Computed properties of ZnHgBa4Cu2O8 (I4/mmm)

This crystal was built from HgBa2CuO4 (P4/mmm) by replacing 50% of the Hg by Zn in an ordered pattern.

VASP relaxed the cell in r2SCAN, with PBE PAW potentials (O, Cu, Zn, Ba_sv_GW, Hg), a 520 eV cutoff, Gaussian smearing of 0.1 eV. A copy was also relaxed with PBEsol (VASP) and the machine-learned potential MACE-MPA-0.

Computing times, on virtual CPUs of a shared Intel Xeon server
Method | k-points | One run
r2SCAN (VASP) | 6×6×6 | 4.7 min on 16 CPUs
PBEsol (VASP) | 6×6×6 | 2.4 min on 6 CPUs
revTPSS (VASP) | 6×6×6 | 9.3 min on 6 CPUs
MACE-MPA-0 | n/a | under 1 s on 1 CPU
One run is the wall time to compute the 16-atom cell from scratch, at fixed geometry with those k-points, plus any analysis of its bands, orbitals and charges, which differs between methods.

The density of states is a broadened average over interpolated bands, and can be 20% or more from the value at the Fermi level itself.

Formation energy (eV/atom): r2SCAN gives −1.926, PBEsol gives −1.796, MACE-MPA-0 gives −1.813
Volume per atom (Å³): r2SCAN gives 17.89, PBEsol gives 17.42, MACE-MPA-0 gives 18.49
Bulk modulus (GPa): MACE-MPA-0 gives 62
Density of states within 0.4 eV of E_F (states/eV per atom): r2SCAN gives 0.10, PBEsol gives 0.10

It has no band gap in r2SCAN, and the states at the Fermi level are mainly Cu d and O p.

At 0 K, MACE-MPA-0 finds no imaginary vibration in a supercell of 64 atoms.

The crystal is tetragonal (I4/mmm). Its primitive cell in extended XYZ format, in Å:
16
Lattice="-3.8844 3.8844 0 -3.8844 -3.8844 0 0 -3.8844 9.4862" pbc="T T T"
O -3.884 -3.884 7.492
O -3.884 0 7.724
O -3.884 -3.884 1.762
O -3.884 0 1.995
O -3.884 -1.942 4.743
O 0 -1.942 4.743
O -1.942 -3.884 4.743
O -1.942 0 4.743
Cu -3.884 -3.884 4.759
Cu -3.884 0 4.727
Ba -1.942 -1.942 6.635
Ba -5.827 -1.942 6.635
Ba -1.942 -1.942 2.852
Ba -5.827 -1.942 2.852
Zn 0 0 0
Hg -3.884 0 0